AgCoHfF7 (Cmcm)

The starting structure is that of TlMnZrF7 (Cmcm), with Mn replaced by Co, Tl replaced by Ag, and Zr replaced by Hf.

Method
VASP relaxed the atoms and the lattice in PBE+U, with PBE PAW potentials (F, Co, Ag, Hf_pv), a 520 eV cutoff, Gaussian smearing of 0.05 eV, U = 3.32 eV on Co d and 4×4×3 k-points along the computed cell's own vectors. r2SCAN was run once at that geometry, with no U, from the same starting spins. The spins are collinear and spin–orbit coupling is left out, so no moment has an orbital part. An atom's moment is the part within a sphere round it, so the atoms' moments needn't add up to the cell's. In a test, such moments on V to Ni lay typically 0.2 to 0.4 μB from measured ordered moments. In a test, a search of spin orders like the one below ended with antiparallel spins for three in four known antiferromagnets, and with parallel ones for seven in eight ferromagnets.

Computing times, on virtual CPUs of a shared Intel Xeon server
Method | k-points | Work | Runs | Total CPU time
PBE+U (VASP) | 4×4×3 | 1 cell of 20 atoms, relaxed | 3 | 75 min
r2SCAN (VASP) | 4×4×3 | 1 cell of 20 atoms, fixed geometry | 1 | 76 min
A total includes any relaxation, mostly from another method's geometry, and further runs for band edges, spin states, other properties or references, whose cells and meshes can differ.

A machine-learned potential finds that the relaxed structure, once disturbed, distorts and gains about 13 meV per atom or more. The PBE+U formation energy is against the pure elements, each relaxed by the same method but with no U on Co. It includes the fitted corrections of Wang et al. (2021) that the Materials Project uses: −0.462 eV for each F and −1.638 eV for each Co. In a test on known compounds, such values lay typically 0.05 eV per atom from measured enthalpies, and over 0.18 in one case of ten. It doesn't show whether the crystal is stable against other compounds.

Structure
The crystal is orthorhombic (Cmcm). Its 20-atom cell in fractional coordinates:
a, b, c = 6.191, 6.191, 8.096 Å; α, β, γ = 90°, 90°, 115.45°
F 0.4467 0.1684 0.75
F 0.798 0.202 0.4961
F 0.4605 0.1707 0.25
F 0.8293 0.5395 0.25
F 0.5395 0.8293 0.75
F 0.202 0.798 0.5039
F 0.202 0.798 0.9961
F 0.9995 0.0005 0.75
F 0.1684 0.4467 0.25
F 0.798 0.202 0.0039
F 0.0005 0.9995 0.25
F 0.1707 0.4605 0.75
F 0.8316 0.5533 0.75
F 0.5533 0.8316 0.25
Co 0.8044 0.1956 0.75
Co 0.1956 0.8044 0.25
Ag 0.5 0.5 0.5
Ag 0.5 0.5 0
Hf 0.1922 0.8078 0.75
Hf 0.8078 0.1922 0.25

Spin moments in μB, in the same order of atoms:
PBE+U: 0.02 0.02 0.02 0.02 0.02 0.02 0.02 0.03 0.02 0.02 0.03 0.02 0.02 0.02 2.80 2.80 0.00 0.00 0.02 0.02
r2SCAN: 0.03 0.02 0.03 0.03 0.03 0.02 0.02 0.03 0.03 0.02 0.03 0.03 0.03 0.03 2.77 2.77 0.00 0.00 0.02 0.02

Results
Net spin moment of the 20-atom cell: PBE+U gives 6.00 μB, r2SCAN gives 6.01 μB
Formation energy: PBE+U gives −3.009 eV/atom
Volume: PBE+U gives 14.01 Å³ per atom

In PBE+U the state given has parallel spins, and a gap at the computed k-points. Its spins started with sizes of 4 μB on Co. The crystal was first relaxed from a start with parallel spins, and one other pattern of signs was then tried at that geometry. The first state is the one given. The other had antiparallel spins that cancel, and lay within 1 meV per atom of Co of it, above or below. So small a difference leaves the true order open. The relaxation kept the symmetry of the atoms and their starting spins. Any distortions of under 0.02 Å were then averaged out.